Relaxed structures: Y2Sc3GaN6

The amount of Zr in Y2Sc3GaN6 was varied, by putting it in place of one Sc atom (site 1 of 2) in cells of 48 and 24 atoms. In each cell the atoms and the lattice relaxed.

Y2Sc3GaN6 (C2/m), relaxed in r2SCAN (our DFT code):
{"group": "C2/m", "cell": {"a": 14.218, "b": 3.267, "c": 6.515, "beta": 103.58}, "sites": [["Ga", "2b", 0, 0.5, 0], ["N", "4i", 0.0042, 0, 0.7564], ["N", "4i", 0.1609, 0.5, 0.5898], ["N", "4i", 0.1639, 0.5, 0.0683], ["Sc", "2d", 0, 0.5, 0.5], ["Sc", "4i", 0.1618, 0, 0.8332], ["Y", "4i", 0.1632, 0, 0.3236]]}

Y2Sc3GaN6 (C2/m), relaxed in PBEsol (our DFT code):
{"group": "C2/m", "cell": {"a": 14.146, "b": 3.246, "c": 6.467, "beta": 103.71}, "sites": [["Ga", "2b", 0, 0.5, 0], ["N", "4i", 0.0045, 0, 0.7561], ["N", "4i", 0.1611, 0.5, 0.5897], ["N", "4i", 0.1655, 0.5, 0.0692], ["Sc", "2d", 0, 0.5, 0.5], ["Sc", "4i", 0.1632, 0, 0.833], ["Y", "4i", 0.163, 0, 0.3237]]}

Y2Sc3GaN6 (C2/m), relaxed in N12 (VASP):
{"group": "C2/m", "cell": {"a": 14.082, "b": 3.233, "c": 6.444, "beta": 103.69}, "sites": [["Ga", "2b", 0, 0.5, 0], ["N", "4i", 0.0044, 0, 0.7552], ["N", "4i", 0.161, 0.5, 0.5896], ["N", "4i", 0.165, 0.5, 0.0687], ["Sc", "2d", 0, 0.5, 0.5], ["Sc", "4i", 0.1623, 0, 0.8328], ["Y", "4i", 0.163, 0, 0.3234]]}

Y2Sc3GaN6 (C2/m), relaxed in r2SCAN+SOC (our DFT code):
{"group": "C2/m", "cell": {"a": 14.217, "b": 3.267, "c": 6.515, "beta": 103.58}, "sites": [["Ga", "2b", 0, 0.5, 0], ["N", "4i", 0.0042, 0, 0.7563], ["N", "4i", 0.1609, 0.5, 0.5898], ["N", "4i", 0.1638, 0.5, 0.0683], ["Sc", "2d", 0, 0.5, 0.5], ["Sc", "4i", 0.1618, 0, 0.8331], ["Y", "4i", 0.1632, 0, 0.3236]]}

Zr substituting for Sc (site 1 of 2) in Y2Sc3GaN6 (C2/m), 8.33% Zr, relaxed in r2SCAN (our DFT code):
{"group": "P-1", "cell": {"a": 8.591, "b": 8.629, "c": 9.25, "alpha": 74.62, "beta": 74.65, "gamma": 65.0}, "sites": [["Ga", "1d", 0.5, 0, 0], ["Ga", "1g", 0, 0.5, 0.5], ["Ga", "2i", 0.241, 0.268, 0.2351], ["N", "2i", 0.0104, 0.4984, 0.2487], ["N", "2i", 0.0826, 0.0946, 0.8269], ["N", "2i", 0.0936, 0.0795, 0.3387], ["N", "2i", 0.1534, 0.6682, 0.4128], ["N", "2i", 0.1664, 0.6567, 0.924], ["N", "2i", 0.2487, 0.2436, 0.5066], ["N", "2i", 0.256, 0.2533, 0.0038], ["N", "2i", 0.3354, 0.8441, 0.5757], ["N", "2i", 0.3464, 0.8325, 0.0878], ["N", "2i", 0.4047, 0.4194, 0.1618], ["N", "2i", 0.4158, 0.4078, 0.6748], ["N", "2i", 0.4986, 0.009, 0.7443], ["Sc", "1c", 0, 0.5, 0], ["Sc", "2i", 0.0857, 0.09, 0.5796], ["Sc", "2i", 0.1618, 0.663, 0.1696], ["Sc", "2i", 0.2498, 0.2501, 0.7496], ["Sc", "2i", 0.3377, 0.8402, 0.3284], ["Sc", "2i", 0.4133, 0.4125, 0.9183], ["Y", "2i", 0.0894, 0.0829, 0.0861], ["Y", "2i", 0.16, 0.6679, 0.6645], ["Y", "2i", 0.34, 0.833, 0.837], ["Y", "2i", 0.4084, 0.4189, 0.4145], ["Zr", "1f", 0.5, 0, 0.5]]}

Zr substituting for Sc (site 1 of 2) in Y2Sc3GaN6 (C2/m), 8.33% Zr, relaxed in PBEsol (our DFT code):
{"group": "P-1", "cell": {"a": 8.526, "b": 8.583, "c": 9.174, "alpha": 74.7, "beta": 74.81, "gamma": 64.89}, "sites": [["Ga", "1d", 0.5, 0, 0], ["Ga", "1g", 0, 0.5, 0.5], ["Ga", "2i", 0.2447, 0.2626, 0.24], ["N", "2i", 0.0094, 0.5001, 0.2496], ["N", "2i", 0.0833, 0.0941, 0.8267], ["N", "2i", 0.092, 0.0776, 0.3397], ["N", "2i", 0.1561, 0.671, 0.4114], ["N", "2i", 0.1661, 0.6566, 0.9239], ["N", "2i", 0.2482, 0.2435, 0.5041], ["N", "2i", 0.257, 0.2526, 0.0022], ["N", "2i", 0.3352, 0.8437, 0.5761], ["N", "2i", 0.344, 0.8299, 0.0891], ["N", "2i", 0.4066, 0.421, 0.161], ["N", "2i", 0.4158, 0.4075, 0.6744], ["N", "2i", 0.4983, 0.9935, 0.2555], ["Sc", "1c", 0, 0.5, 0], ["Sc", "2i", 0.0844, 0.0876, 0.5812], ["Sc", "2i", 0.1633, 0.6641, 0.1687], ["Sc", "2i", 0.2493, 0.2505, 0.7504], ["Sc", "2i", 0.3361, 0.8375, 0.3299], ["Sc", "2i", 0.4141, 0.4137, 0.9179], ["Y", "2i", 0.0899, 0.0831, 0.0858], ["Y", "2i", 0.1595, 0.6673, 0.6648], ["Y", "2i", 0.3397, 0.8329, 0.8369], ["Y", "2i", 0.4089, 0.4187, 0.4145], ["Zr", "1f", 0.5, 0, 0.5]]}

Zr substituting for Sc (site 1 of 2) in Y2Sc3GaN6 (C2/m), 8.33% Zr, relaxed in N12 (VASP):
{"group": "P-1", "cell": {"a": 8.493, "b": 8.545, "c": 9.142, "alpha": 74.68, "beta": 74.76, "gamma": 64.94}, "sites": [["Ga", "1d", 0.5, 0, 0], ["Ga", "1g", 0, 0.5, 0.5], ["Ga", "2i", 0.2432, 0.2608, 0.2403], ["N", "2i", 0.0091, 0.5001, 0.2494], ["N", "2i", 0.083, 0.0943, 0.8266], ["N", "2i", 0.0933, 0.0788, 0.3391], ["N", "2i", 0.1558, 0.6708, 0.4114], ["N", "2i", 0.1662, 0.6565, 0.9241], ["N", "2i", 0.2482, 0.2432, 0.5051], ["N", "2i", 0.2561, 0.2532, 0.0019], ["N", "2i", 0.3351, 0.8439, 0.5761], ["N", "2i", 0.3451, 0.8307, 0.0886], ["N", "2i", 0.4059, 0.4204, 0.1612], ["N", "2i", 0.4159, 0.4075, 0.6745], ["N", "2i", 0.499, 0.9925, 0.256], ["Sc", "1c", 0, 0.5, 0], ["Sc", "2i", 0.085, 0.0887, 0.5809], ["Sc", "2i", 0.1627, 0.6627, 0.1692], ["Sc", "2i", 0.2495, 0.2504, 0.7502], ["Sc", "2i", 0.337, 0.838, 0.3292], ["Sc", "2i", 0.4132, 0.4128, 0.9187], ["Y", "2i", 0.09, 0.0831, 0.0855], ["Y", "2i", 0.1597, 0.6671, 0.6648], ["Y", "2i", 0.3403, 0.8327, 0.837], ["Y", "2i", 0.4086, 0.4187, 0.4143], ["Zr", "1f", 0.5, 0, 0.5]]}

Zr substituting for Sc (site 1 of 2) in Y2Sc3GaN6 (C2/m), 8.33% Zr, relaxed in r2SCAN+SOC (our DFT code):
{"group": "P-1", "cell": {"a": 8.591, "b": 8.629, "c": 9.25, "alpha": 74.62, "beta": 74.65, "gamma": 65.01}, "sites": [["Ga", "1d", 0.5, 0, 0], ["Ga", "1g", 0, 0.5, 0.5], ["Ga", "2i", 0.2411, 0.268, 0.2349], ["N", "2i", 0.0105, 0.4984, 0.2487], ["N", "2i", 0.0826, 0.0946, 0.8269], ["N", "2i", 0.0936, 0.0795, 0.3386], ["N", "2i", 0.1534, 0.6681, 0.4128], ["N", "2i", 0.1664, 0.6567, 0.924], ["N", "2i", 0.2488, 0.2436, 0.5067], ["N", "2i", 0.2561, 0.2532, 0.0038], ["N", "2i", 0.3354, 0.8441, 0.5757], ["N", "2i", 0.3463, 0.8325, 0.0878], ["N", "2i", 0.4047, 0.4194, 0.1618], ["N", "2i", 0.4158, 0.4078, 0.6749], ["N", "2i", 0.4986, 0.009, 0.7443], ["Sc", "1c", 0, 0.5, 0], ["Sc", "2i", 0.0857, 0.09, 0.5796], ["Sc", "2i", 0.1618, 0.663, 0.1696], ["Sc", "2i", 0.2498, 0.2501, 0.7496], ["Sc", "2i", 0.3377, 0.8402, 0.3284], ["Sc", "2i", 0.4133, 0.4125, 0.9183], ["Y", "2i", 0.0894, 0.0829, 0.0861], ["Y", "2i", 0.16, 0.6679, 0.6645], ["Y", "2i", 0.34, 0.833, 0.837], ["Y", "2i", 0.4084, 0.4189, 0.4145], ["Zr", "1f", 0.5, 0, 0.5]]}

Zr substituting for Sc (site 1 of 2) in Y2Sc3GaN6 (C2/m), 8.33% Zr, relaxed in HSE06 (our DFT code):
{"group": "P-1", "cell": {"a": 8.57, "b": 8.601, "c": 9.228, "alpha": 74.57, "beta": 74.58, "gamma": 65.02}, "sites": [["Ga", "1d", 0.5, 0, 0], ["Ga", "1g", 0, 0.5, 0.5], ["Ga", "2i", 0.2404, 0.2651, 0.2384], ["N", "2i", 0.0094, 0.4988, 0.2499], ["N", "2i", 0.0826, 0.0946, 0.8264], ["N", "2i", 0.0945, 0.081, 0.338], ["N", "2i", 0.1532, 0.6677, 0.413], ["N", "2i", 0.1662, 0.6565, 0.9244], ["N", "2i", 0.2496, 0.2431, 0.5047], ["N", "2i", 0.255, 0.2535, 0.0038], ["N", "2i", 0.3356, 0.8444, 0.5754], ["N", "2i", 0.3473, 0.8338, 0.0871], ["N", "2i", 0.4046, 0.4191, 0.1621], ["N", "2i", 0.4158, 0.4076, 0.6749], ["N", "2i", 0.4984, 0.0089, 0.7442], ["Sc", "1c", 0, 0.5, 0], ["Sc", "2i", 0.0857, 0.0908, 0.5796], ["Sc", "2i", 0.1617, 0.6617, 0.17], ["Sc", "2i", 0.2499, 0.2501, 0.7497], ["Sc", "2i", 0.3382, 0.8408, 0.3281], ["Sc", "2i", 0.4127, 0.4116, 0.9193], ["Y", "2i", 0.0894, 0.0829, 0.0857], ["Y", "2i", 0.1604, 0.6677, 0.6647], ["Y", "2i", 0.3403, 0.8328, 0.8368], ["Y", "2i", 0.4086, 0.4192, 0.4144], ["Zr", "1f", 0.5, 0, 0.5]]}

Zr substituting for Sc (site 1 of 2) in Y2Sc3GaN6 (C2/m), 16.7% Zr, relaxed in r2SCAN (our DFT code):
{"group": "P-1", "cell": {"a": 6.564, "b": 7.269, "c": 7.33, "alpha": 72.07, "beta": 63.4, "gamma": 76.94}, "sites": [["Ga", "2i", 0.2599, 0.9958, 0.9808], ["N", "2i", 0.035, 0.6776, 0.5911], ["N", "2i", 0.1352, 0.9916, 0.7495], ["N", "2i", 0.2028, 0.319, 0.9343], ["N", "2i", 0.2978, 0.6806, 0.0644], ["N", "2i", 0.3813, 0.0082, 0.2512], ["N", "2i", 0.4639, 0.323, 0.4103], ["Sc", "1b", 0, 0, 0.5], ["Sc", "2i", 0.1625, 0.6758, 0.8323], ["Sc", "2i", 0.3331, 0.3236, 0.1671], ["Y", "2i", 0.0784, 0.3281, 0.6763], ["Y", "2i", 0.4188, 0.6717, 0.3238], ["Zr", "1f", 0.5, 0, 0.5]]}

Zr substituting for Sc (site 1 of 2) in Y2Sc3GaN6 (C2/m), 16.7% Zr, relaxed in PBEsol (our DFT code) (doubtful: this method may have relaxed the cell to another structure than the given one):
{"group": "P-1", "cell": {"a": 6.507, "b": 7.24, "c": 7.256, "alpha": 72.03, "beta": 63.38, "gamma": 77.0}, "sites": [["Ga", "2i", 0.2509, 0.9996, 0.9972], ["N", "2i", 0.0357, 0.6768, 0.5906], ["N", "2i", 0.1303, 0.991, 0.7515], ["N", "2i", 0.202, 0.3234, 0.934], ["N", "2i", 0.2983, 0.6754, 0.0661], ["N", "2i", 0.3778, 0.0087, 0.2492], ["N", "2i", 0.4642, 0.3222, 0.4105], ["Sc", "1b", 0, 0, 0.5], ["Sc", "2i", 0.1639, 0.6729, 0.8326], ["Sc", "2i", 0.3332, 0.3271, 0.1669], ["Y", "2i", 0.0787, 0.3282, 0.6761], ["Y", "2i", 0.4188, 0.6721, 0.324], ["Zr", "1f", 0.5, 0, 0.5]]}

Zr substituting for Sc (site 1 of 2) in Y2Sc3GaN6 (C2/m), 16.7% Zr, relaxed in N12 (VASP) (doubtful: this method may have relaxed the cell to another structure than the given one):
{"group": "P-1", "cell": {"a": 6.48, "b": 7.212, "c": 7.227, "alpha": 72.08, "beta": 63.4, "gamma": 77.01}, "sites": [["Ga", "2i", 0.2489, 0.0048, 0.9993], ["N", "2i", 0.0356, 0.6769, 0.5908], ["N", "2i", 0.1297, 0.9913, 0.7508], ["N", "2i", 0.2022, 0.3218, 0.9347], ["N", "2i", 0.2983, 0.6753, 0.0659], ["N", "2i", 0.3769, 0.0084, 0.2495], ["N", "2i", 0.4646, 0.322, 0.4105], ["Sc", "1b", 0, 0, 0.5], ["Sc", "2i", 0.1639, 0.6751, 0.8324], ["Sc", "2i", 0.3343, 0.3255, 0.1669], ["Y", "2i", 0.0781, 0.3282, 0.6765], ["Y", "2i", 0.4184, 0.6722, 0.3238], ["Zr", "1f", 0.5, 0, 0.5]]}

Zr substituting for Sc (site 1 of 2) in Y2Sc3GaN6 (C2/m), 16.7% Zr, relaxed in r2SCAN+SOC (our DFT code):
{"group": "P-1", "cell": {"a": 6.565, "b": 7.268, "c": 7.331, "alpha": 72.06, "beta": 63.41, "gamma": 76.94}, "sites": [["Ga", "2i", 0.2601, 0.9957, 0.9804], ["N", "2i", 0.035, 0.6776, 0.5911], ["N", "2i", 0.1354, 0.9916, 0.7493], ["N", "2i", 0.2029, 0.319, 0.9343], ["N", "2i", 0.2978, 0.6808, 0.0643], ["N", "2i", 0.3813, 0.0082, 0.2513], ["N", "2i", 0.4639, 0.3231, 0.4103], ["Sc", "1b", 0, 0, 0.5], ["Sc", "2i", 0.1625, 0.6759, 0.8323], ["Sc", "2i", 0.3331, 0.3235, 0.1671], ["Y", "2i", 0.0784, 0.3281, 0.6764], ["Y", "2i", 0.4188, 0.6717, 0.3238], ["Zr", "1f", 0.5, 0, 0.5]]}

Zr substituting for Sc (site 1 of 2) in Y2Sc3GaN6 (C2/m), 16.7% Zr, relaxed in HSE06 (our DFT code):
{"group": "P-1", "cell": {"a": 6.543, "b": 7.246, "c": 7.313, "alpha": 96.04, "beta": 116.55, "gamma": 103.05}, "sites": [["Ga", "2i", 0.2389, 0.0034, 0.9788], ["N", "2i", 0.1154, 0.9923, 0.251], ["N", "2i", 0.1255, 0.3226, 0.5901], ["N", "2i", 0.1378, 0.6825, 0.9345], ["N", "2i", 0.3618, 0.318, 0.0646], ["N", "2i", 0.3658, 0.0076, 0.7478], ["N", "2i", 0.3739, 0.6778, 0.4086], ["Sc", "1f", 0.5, 0, 0.5], ["Sc", "2i", 0.0053, 0.6769, 0.1677], ["Sc", "2i", 0.4996, 0.3224, 0.8331], ["Y", "2i", 0.2455, 0.3285, 0.3241], ["Y", "2i", 0.2574, 0.6716, 0.6759], ["Zr", "1b", 0, 0, 0.5]]}
